Relaxed structures: In3Ga2P4As

In In3Ga2P4As, every P atom was replaced by N or Sb. Each began in the structure of In3Ga2P4As, and the atoms and the lattice relaxed within its symmetry.

In3Ga2P4As (I-4m2), relaxed in r2SCAN (VASP):
{"group": "I-4m2", "cell": {"a": 4.064, "c": 28.978}, "sites": [["As", "2c", 0, 0.5, 0.25], ["Ga", "4e", 0, 0, 0.403], ["In", "2a", 0, 0, 0], ["In", "4e", 0, 0, 0.1943], ["P", "4f", 0, 0.5, 0.0526], ["P", "4f", 0, 0.5, 0.6415]]}

In3Ga2N4As (I-4m2), relaxed in PBEsol (VASP):
{"group": "I-4m2", "cell": {"a": 3.497, "c": 25.649}, "sites": [["As", "2c", 0, 0.5, 0.25], ["Ga", "4e", 0, 0, 0.4122], ["In", "2a", 0, 0, 0], ["In", "4e", 0, 0, 0.1762], ["N", "4f", 0, 0.5, 0.0498], ["N", "4f", 0, 0.5, 0.6269]]}

In3Ga2Sb4As (I-4m2), relaxed in PBEsol (VASP):
{"group": "I-4m2", "cell": {"a": 4.439, "c": 31.352}, "sites": [["As", "2c", 0, 0.5, 0.25], ["Ga", "4e", 0, 0, 0.3985], ["In", "2a", 0, 0, 0], ["In", "4e", 0, 0, 0.2029], ["Sb", "4f", 0, 0.5, 0.0542], ["Sb", "4f", 0, 0.5, 0.6487]]}
